Relaxed structures: YSc3B8

One point defect at a time was put into YSc3B8: B vacancy (site 2 of 2); Sc vacancy; C interstitial. The perfect cell has 24 atoms. Its lattice was held, and the atoms relaxed.

A neutral B vacancy (site 2 of 2) in YSc3B8 (P6/mmm), 24-atom cell, relaxed in r2SCAN (VASP):
23
Lattice="-3.1866 5.5194 0 -3.1866 -5.5194 0 0 0 7.2582" pbc="T T T"
Y -1.593 -2.71 0.034
B -3.216 -3.725 1.815
B -3.47 -1.978 1.815
B -4.78 -0.892 1.815
B -4.78 0.887 1.815
B -1.593 1.069 1.815
B -3.157 1.794 1.815
B -2.903 3.541 1.815
Y -1.593 -2.71 3.595
Sc -6.366 0.007 3.639
Sc -3.194 0.007 3.639
Sc -1.593 2.738 3.715
B -3.2 -3.692 5.444
B -3.209 -1.801 5.444
B -4.78 -0.899 5.444
B -1.593 -0.873 5.444
B -4.78 0.906 5.444
B -1.593 0.914 5.444
B -3.173 1.827 5.444
B -3.165 3.719 5.444
Sc -6.366 0.007 7.248
Sc -3.194 0.007 7.248
Sc -1.593 2.738 7.172

A neutral B vacancy (site 2 of 2) in YSc3B8 (P6/mmm), 24-atom cell, relaxed in PBEsol (GPAW):
23
Lattice="-3.1644 5.4809 0 -3.1644 -5.4809 0 0 0 7.1597" pbc="T T T"
Y -1.582 -2.689 0.036
B -3.189 -3.701 1.79
B -3.444 -1.965 1.79
B -4.747 -0.878 1.79
B -4.747 0.886 1.79
B -1.582 1.054 1.79
B -3.14 1.78 1.79
B -2.885 3.516 1.79
Y -1.582 -2.689 3.544
Sc -6.322 0.005 3.588
Sc -3.171 0.005 3.588
Sc -1.582 2.72 3.665
B -3.174 -3.665 5.37
B -3.184 -1.79 5.37
B -4.747 -0.893 5.37
B -1.582 -0.869 5.37
B -4.747 0.903 5.37
B -1.582 0.906 5.37
B -3.154 1.816 5.37
B -3.145 3.691 5.37
Sc -1.582 2.72 7.074
Sc -6.322 0.005 7.152
Sc -3.171 0.005 7.152

A neutral Sc vacancy in YSc3B8 (P6/mmm), 24-atom cell, relaxed in r2SCAN (VASP):
{"group": "Cmmm", "cell": {"a": 6.373, "b": 11.039, "c": 7.258}, "sites": [["B", "8n", 0, 0.1654, 0.2533], ["B", "8n", 0, 0.3288, 0.2481], ["B", "16r", 0.2425, 0.0848, 0.2558], ["Sc", "2d", 0, 0, 0.5], ["Sc", "4e", 0.25, 0.25, 0], ["Sc", "4f", 0.25, 0.25, 0.5], ["Y", "2b", 0, 0.5, 0], ["Y", "2c", 0, 0.5, 0.5]]}

A neutral Sc vacancy in YSc3B8 (P6/mmm), 24-atom cell, relaxed in PBEsol (GPAW):
{"group": "Cmmm", "cell": {"a": 6.329, "b": 10.962, "c": 7.16}, "sites": [["B", "8n", 0, 0.1656, 0.2533], ["B", "8n", 0, 0.3291, 0.2483], ["B", "16r", 0.2432, 0.0848, 0.2555], ["Sc", "2d", 0, 0, 0.5], ["Sc", "4e", 0.25, 0.25, 0], ["Sc", "4f", 0.25, 0.25, 0.5], ["Y", "2b", 0, 0.5, 0], ["Y", "2c", 0, 0.5, 0.5]]}

A neutral C interstitial in YSc3B8 (P6/mmm), 24-atom cell, relaxed in r2SCAN (VASP):
{"group": "Amm2", "cell": {"a": 7.258, "b": 11.039, "c": 6.373}, "sites": [["B", "4d", 0, 0.0857, 0.2481], ["B", "4d", 0, 0.1243, 0.7532], ["B", "4d", 0, 0.1722, 0.0119], ["B", "4d", 0, 0.1753, 0.4958], ["B", "4e", 0.5, 0.0837, 0.2494], ["B", "4e", 0.5, 0.0846, 0.7595], ["B", "4e", 0.5, 0.1657, 0.0029], ["B", "4e", 0.5, 0.1692, 0.5056], ["C", "2a", 0, 0, 0.7653], ["Sc", "4c", 0.2497, 0, 0.0046], ["Sc", "8f", 0.2592, 0.2439, 0.2529], ["Y", "4c", 0.2479, 0, 0.5072]]}

A neutral C interstitial in YSc3B8 (P6/mmm), 24-atom cell, relaxed in PBEsol (GPAW):
{"group": "Amm2", "cell": {"a": 7.16, "b": 10.962, "c": 6.329}, "sites": [["B", "4d", 0, 0.0835, 0.2539], ["B", "4d", 0, 0.0847, 0.7447], ["B", "4d", 0, 0.1657, 0.5008], ["B", "4d", 0, 0.1688, 0.9984], ["B", "4e", 0.5, 0.0854, 0.2557], ["B", "4e", 0.5, 0.1256, 0.752], ["B", "4e", 0.5, 0.1716, 0.4915], ["B", "4e", 0.5, 0.1748, 0.0103], ["C", "2b", 0.5, 0, 0.7364], ["Sc", "4c", 0.2505, 0, 0.5], ["Sc", "8f", 0.2406, 0.2441, 0.251], ["Y", "4c", 0.2529, 0, 0.9956]]}
